Relaxed structures: MgPb4Se5

Films of MgPb4Se5 were cut with (010), (100) or (110) faces. Each has the bulk's composition, and bare surfaces. Indices refer to the conventional cell of the ordered crystal (C2/m). On the cubic axes of the simpler crystal in which Mg and Pb aren't told apart, (010) is of the type {110}, (100) is of the type {211} and (110) is of the type {321}. The in-plane lattice was held at the bulk's, and all atoms relaxed.

The (010) surface of MgPb4Se5 (C2/m), 8.4 Å film, relaxed in HSE06:
40
Lattice="12.8216 -0.0026 0 -2.8513 10.1239 0 0 0 19.336" pbc="T T F"
Se 10.679 2.947 6.225
Se -0.709 7.174 6.225
Pb 0.568 2.107 6.329
Pb 9.402 8.014 6.329
Se 4.087 0.912 6.41
Se 5.884 9.209 6.41
Pb 7.759 3.969 6.496
Se 4.985 5.061 6.526
Pb 2.212 6.152 6.496
Mg 6.411 -0.001 7.197
Mg -1.426 5.062 7.556
Se 0 0 8.148
Pb 9.92 0.994 8.226
Se 1.041 4.184 8.226
Se 8.929 5.937 8.226
Pb 0.05 9.127 8.226
Pb 4.315 2.95 8.356
Pb 5.655 7.171 8.356
Se 7.128 2.141 8.556
Se 2.843 7.98 8.556
Se 10.679 2.917 10.78
Se -0.709 7.205 10.78
Pb 0.67 2.11 10.98
Pb 9.3 8.011 10.98
Se 3.944 0.877 11.11
Pb 7.886 4.064 11.11
Pb 2.084 6.057 11.11
Se 6.027 9.245 11.11
Se 4.985 5.061 11.188
Mg 6.411 -0.001 11.78
Mg -1.426 5.062 12.139
Se 0 0 12.81
Pb 10.048 1.089 12.84
Pb -0.078 9.032 12.84
Se 0.898 4.148 12.926
Se 9.072 5.973 12.926
Pb 4.417 2.954 13.007
Pb 5.554 7.168 13.007
Se 7.128 2.111 13.111
Se 2.843 8.01 13.111

The (010) surface of MgPb4Se5 (C2/m), 8.4 Å film, relaxed in PBEsol:
40
Lattice="12.6915 -0.0002 0 -2.8205 10.0082 0 0 0 19.336" pbc="T T F"
Se 4.024 0.914 6.388
Se 10.597 3.029 6.444
Se -0.726 6.979 6.444
Se 5.847 9.094 6.388
Pb 0.581 2.093 6.498
Se 4.936 5.004 6.52
Pb 9.29 7.915 6.498
Pb 7.679 3.867 6.685
Pb 2.192 6.141 6.685
Mg 6.346 0 7.19
Mg -1.41 5.004 8.029
Se 0 0 8.335
Pb 9.804 0.942 8.287
Pb 0.067 9.066 8.287
Pb 4.23 2.933 8.376
Se 1.163 4.119 8.418
Se 8.708 5.889 8.418
Pb 5.641 7.075 8.376
Se 7.019 2.006 8.745
Se 2.852 8.002 8.745
Se 10.608 2.998 10.591
Se -0.737 7.01 10.591
Se 3.772 0.885 10.918
Se 6.099 9.123 10.918
Pb 0.705 2.071 10.96
Pb 7.823 4.062 11.049
Se 4.936 5.004 11.001
Pb 2.048 5.946 11.049
Pb 9.166 7.937 10.96
Mg 6.346 0 11.307
Mg -1.41 5.004 12.146
Pb 9.948 1.137 12.651
Pb -0.077 8.871 12.651
Se 0 0 12.817
Pb 4.355 2.911 12.838
Pb 5.516 7.097 12.838
Se 7.03 1.975 12.892
Se 0.912 4.09 12.948
Se 8.959 5.918 12.948
Se 2.841 8.033 12.892

The (010) surface of MgPb4Se5 (C2/m), 8.4 Å film, relaxed in r2SCAN:
40
Lattice="12.8336 0.0016 0 -2.8506 10.1402 0 0 0 19.336" pbc="T T F"
Pb 0.577 2.112 6.347
Se 10.697 2.966 6.268
Se -0.714 7.176 6.268
Pb 9.406 8.03 6.347
Se 4.094 0.915 6.407
Se 5.889 9.227 6.407
Pb 7.761 3.961 6.516
Se 4.991 5.071 6.546
Pb 2.222 6.181 6.516
Mg 6.417 0.001 7.2
Mg -1.425 5.07 7.613
Se 0 0 8.174
Pb 9.928 0.986 8.248
Se 1.06 4.198 8.246
Se 8.922 5.944 8.246
Pb 0.055 9.156 8.248
Pb 4.303 2.953 8.369
Pb 5.68 7.189 8.369
Se 7.125 2.128 8.586
Se 2.858 8.013 8.586
Se 10.7 2.944 10.75
Se -0.717 7.198 10.75
Pb 0.689 2.118 10.967
Pb 9.294 8.024 10.967
Se 3.931 0.873 11.09
Pb 7.897 4.086 11.088
Pb 2.086 6.055 11.088
Se 6.052 9.269 11.09
Se 4.991 5.071 11.162
Mg 6.417 0.001 11.723
Mg -1.425 5.07 12.136
Se 0 0 12.79
Pb 10.064 1.112 12.82
Pb -0.082 9.03 12.82
Se 0.898 4.156 12.929
Se 9.085 5.986 12.929
Pb 4.415 2.959 12.989
Pb 5.568 7.182 12.989
Se 7.128 2.107 13.068
Se 2.855 8.035 13.068

The (100) surface of MgPb4Se5 (C2/m), 12.2 Å film, relaxed in HSE06:
20
Lattice="10.5177 0 0 0 4.2653 0 0 0 23.9629" pbc="T T F"
Se 9.817 2.133 6.699
Pb 5.408 2.133 6.756
Pb 1.027 0 7.325
Se 6.935 0 7.775
Se 3.499 2.133 8.833
Mg 8.953 2.133 9.114
Se 10.405 0 9.993
Pb 5.166 0 10.08
Se 7.24 2.133 11.144
Pb 1.821 2.133 11.416
Pb 8.732 0 12.547
Se 3.313 0 12.819
Pb 5.388 2.133 13.883
Se 0.148 2.133 13.97
Mg 1.601 0 14.849
Se 7.054 0 15.13
Se 3.619 2.133 16.188
Pb 9.527 2.133 16.638
Pb 5.146 0 17.207
Se 0.736 0 17.264

The (100) surface of MgPb4Se5 (C2/m), 12.2 Å film, relaxed in PBEsol:
20
Lattice="10.398 0 0 0 4.2239 0 0 0 23.9629" pbc="T T F"
Pb 5.43 2.112 6.82
Se 9.727 2.112 6.753
Pb 1.067 0 7.418
Se 6.976 0 7.844
Se 3.437 2.112 8.811
Mg 8.786 2.112 9.138
Pb 5.101 0 10.113
Se 10.279 0 10.058
Se 7.095 2.112 11.197
Pb 1.794 2.112 11.363
Pb 8.639 0 12.6
Se 3.338 0 12.766
Pb 5.332 2.112 13.85
Se 0.155 2.112 13.905
Mg 1.647 0 14.825
Se 6.996 0 15.152
Se 3.457 2.112 16.119
Pb 9.366 2.112 16.545
Pb 5.004 0 17.143
Se 0.707 0 17.21

The (100) surface of MgPb4Se5 (C2/m), 12.2 Å film, relaxed in r2SCAN:
20
Lattice="10.5333 0 0 0 4.2665 0 0 0 23.9629" pbc="T T F"
Se 9.838 2.133 6.674
Pb 5.395 2.133 6.761
Pb 1.043 0 7.3
Se 6.934 0 7.783
Se 3.497 2.133 8.855
Mg 8.967 2.133 9.09
Se 10.422 0 9.967
Pb 5.17 0 10.108
Se 7.266 2.133 11.137
Pb 1.809 2.133 11.411
Pb 8.76 0 12.552
Se 3.303 0 12.826
Pb 5.399 2.133 13.854
Se 0.147 2.133 13.996
Mg 1.602 0 14.873
Se 7.072 0 15.108
Se 3.636 2.133 16.18
Pb 9.526 2.133 16.663
Pb 5.174 0 17.202
Se 0.731 0 17.288

The (110) surface of MgPb4Se5 (C2/m), 12.0 Å film, relaxed in HSE06:
30
Lattice="7.4169 0.0047 0 -2.4315 9.2565 0 0 0 24.2945" pbc="T T F"
Pb 1.2 0.957 6.666
Se 3.204 5.907 6.781
Pb 4.723 3.666 7.242
Se -0.101 7.768 7.363
Se 6.21 0.663 7.987
Mg 1.325 5.427 8.468
Se 2.432 2.72 8.708
Pb 4.82 7.259 8.778
Se -1.02 4.6 9.485
Pb 1.174 9.13 9.627
Pb -0.079 1.972 10.45
Se 2.201 6.546 10.71
Pb 3.659 3.93 11.367
Se -1.111 8.38 11.492
Se 4.961 1.326 12.147
Mg 0.037 5.952 12.147
Se 1.184 3.523 12.802
Pb 3.831 7.978 12.928
Se 5.289 5.362 13.584
Pb 2.584 0.676 13.845
Pb 6.316 2.778 14.667
Se 1.094 7.303 14.81
Pb 2.67 4.649 15.516
Se -2.359 9.183 15.586
Mg -1.252 6.476 15.826
Se 3.711 1.989 16.307
Se 0.175 4.136 16.932
Pb 2.767 8.243 17.053
Se 4.287 6.001 17.513
Pb 1.305 1.69 17.628

The (110) surface of MgPb4Se5 (C2/m), 12.0 Å film, relaxed in PBEsol:
30
Lattice="7.3389 0 0 -2.4117 9.1565 0 0 0 24.2945" pbc="T T F"
Pb 1.197 0.94 6.723
Se 3.188 5.846 6.815
Pb 4.729 3.619 7.345
Se -0.075 7.65 7.395
Se 6.104 0.672 8.016
Mg 1.297 5.399 8.489
Se 2.389 2.703 8.739
Pb 4.762 7.184 8.833
Se -1.015 4.584 9.614
Pb 1.181 9.064 9.647
Pb -0.045 1.909 10.498
Se 2.209 6.489 10.728
Pb 3.655 3.895 11.349
Se -1.115 8.323 11.482
Se 4.908 1.308 12.147
Mg 0.033 5.886 12.147
Se 1.18 3.45 12.812
Pb 3.749 7.878 12.946
Se 5.195 5.284 13.567
Pb 2.522 0.707 13.797
Pb 6.223 2.709 14.648
Se 1.08 7.189 14.681
Pb 2.642 4.589 15.462
Se -2.324 9.07 15.555
Mg -1.232 6.374 15.805
Se 3.712 1.945 16.279
Se 0.14 4.123 16.899
Pb 2.675 8.154 16.95
Se 4.216 5.927 17.48
Pb 1.28 1.677 17.571

The (110) surface of MgPb4Se5 (C2/m), 12.0 Å film, relaxed in r2SCAN:
30
Lattice="7.4283 0.0078 0 -2.4313 9.2647 0 0 0 24.2945" pbc="T T F"
Pb 1.204 0.965 6.666
Se 3.213 5.921 6.778
Pb 4.737 3.672 7.238
Se -0.097 7.772 7.363
Se 6.215 0.664 7.984
Mg 1.317 5.459 8.455
Se 2.435 2.731 8.705
Pb 4.825 7.27 8.781
Se -1.018 4.603 9.489
Pb 1.185 9.155 9.626
Pb -0.073 1.967 10.455
Se 2.204 6.556 10.707
Pb 3.673 3.942 11.366
Se -1.108 8.388 11.495
Se 4.969 1.329 12.147
Mg 0.039 5.958 12.147
Se 1.186 3.527 12.8
Pb 3.834 7.981 12.929
Se 5.303 5.368 13.587
Pb 2.583 0.684 13.839
Pb 6.322 2.768 14.668
Se 1.097 7.313 14.806
Pb 2.681 4.654 15.513
Se -2.357 9.185 15.589
Mg -1.238 6.457 15.84
Se 3.723 1.994 16.31
Se 0.175 4.144 16.932
Pb 2.769 8.252 17.057
Se 4.293 6.003 17.516
Pb 1.306 1.686 17.629
